Relaxed structures: YScAl2O6

In YScAl2O6, one Sc atom in 4 was replaced by Ge or Hg. All runs used one cell of 40 atoms, in which the atoms and the lattice relaxed.

Ge substituting for Sc in YScAl2O6 (R3), 1 in 4, spin-polarized, relaxed in LDA:
{"group": "R3", "cell": {"a": 10.278, "c": 13.421}, "sites": [["Al", "3a", 0, 0, 0.1486], ["Al", "3a", 0, 0, 0.3554], ["Al", "9b", 0.0018, 0.4993, 0.1482], ["Al", "9b", 0.1657, 0.3375, 0.6881], ["Ge", "3a", 0, 0, 0.8565], ["O", "9b", 0.0026, 0.1818, 0.752], ["O", "9b", 0.0063, 0.6705, 0.7545], ["O", "9b", 0.0172, 0.3734, 0.2507], ["O", "9b", 0.0251, 0.8132, 0.5868], ["O", "9b", 0.0261, 0.879, 0.2525], ["O", "9b", 0.1642, 0.0035, 0.4201], ["O", "9b", 0.1659, 0.4991, 0.7529], ["O", "9b", 0.1796, 0.1408, 0.9156], ["Sc", "9b", 0.1683, 0.8315, 0.1833], ["Y", "3a", 0, 0, 0.6461], ["Y", "9b", 0.1671, 0.8297, 0.9599]]}

Hg substituting for Sc in YScAl2O6 (R3), 1 in 4, spin-polarized, relaxed in LDA:
{"group": "R3", "cell": {"a": 10.379, "c": 13.371}, "sites": [["Al", "3a", 0, 0, 0.1462], ["Al", "3a", 0, 0, 0.3536], ["Al", "9b", 0.0078, 0.5027, 0.1486], ["Al", "9b", 0.1647, 0.8306, 0.6887], ["Hg", "3a", 0, 0, 0.8736], ["O", "9b", 0.0009, 0.667, 0.0857], ["O", "9b", 0.0058, 0.1823, 0.7577], ["O", "9b", 0.0193, 0.8225, 0.5851], ["O", "9b", 0.0207, 0.3086, 0.5851], ["O", "9b", 0.0261, 0.8793, 0.2497], ["O", "9b", 0.163, 0.708, 0.5844], ["O", "9b", 0.1648, 0.0037, 0.4171], ["O", "9b", 0.1672, 0.4976, 0.7502], ["Sc", "9b", 0.1669, 0.8289, 0.1821], ["Y", "3a", 0, 0, 0.6506], ["Y", "9b", 0.1654, 0.3419, 0.9575]]}
